Au8AgIn2 (Immm)

The starting structure is a calculated one from the Alexandria database (agm005847029).

How was it computed?
r2SCAN: meta-GGA DFT (our DFT code), gave the structure
PBEsol: plane-wave DFT (our DFT code), relaxed for itself
PET-MAD-S 1.6: machine-learned potential, relaxed for itself

Computing times, on virtual CPUs of a shared AMD EPYC server
Method | k-points | One run
r2SCAN (our DFT code) | 9×9×9 | 2.6 min on 2 CPUs
r2SCAN (VASP) | 9×9×9 | not given
PBEsol (our DFT code) | 9×9×9 | 66 s on 2 CPUs
HSE06 (our DFT code) | 9×9×9 | 1.7 min on 16 CPUs
PET-MAD-S 1.6 | n/a | under 1 s on 1 CPU
One run is the wall time to compute the 11-atom cell from scratch, at fixed geometry with those k-points, plus any analysis of its bands, orbitals and charges, which differs between methods.

The density of states is a broadened average over interpolated bands, and can be 20% or more from the value at the Fermi level itself.

What does the calculation predict?
Property | Method and value
Formation energy (eV/atom) | r2SCAN gives −0.118, PBEsol gives −0.100, PET-MAD-S 1.6 gives −0.104
Volume per atom (Å³) | r2SCAN gives 18.96, PBEsol gives 18.44, PET-MAD-S 1.6 gives 19.16
Bulk modulus (GPa) | PBEsol gives 134, PET-MAD-S 1.6 gives 98
Density of states within 0.4 eV of E_F (states/eV per atom) | r2SCAN gives 0.31, PBEsol gives 0.32
Highest phonon at Γ (cm⁻¹) | PBEsol gives 154, PET-MAD-S 1.6 gives 140

It has no band gap in r2SCAN. It has none in HSE06 either.

What is known of its stability?
At 0 K, PBEsol finds no imaginary vibration at the zone centre.

Where are the atoms?
data_Au8AgIn2
_symmetry_space_group_name_H-M 'Immm'
_symmetry_Int_Tables_number 71
_cell_length_a 4.03
_cell_length_b 8.626
_cell_length_c 11.999
_cell_angle_alpha 90
_cell_angle_beta 90
_cell_angle_gamma 90
loop_
_atom_site_label
_atom_site_fract_x
_atom_site_fract_y
_atom_site_fract_z
Ag1 0 0 0
In1 0 0 0.3536
Au1 0.5 0.2457 0
Au2 0.5 0 0.1744
Au3 0 0.2542 0.1635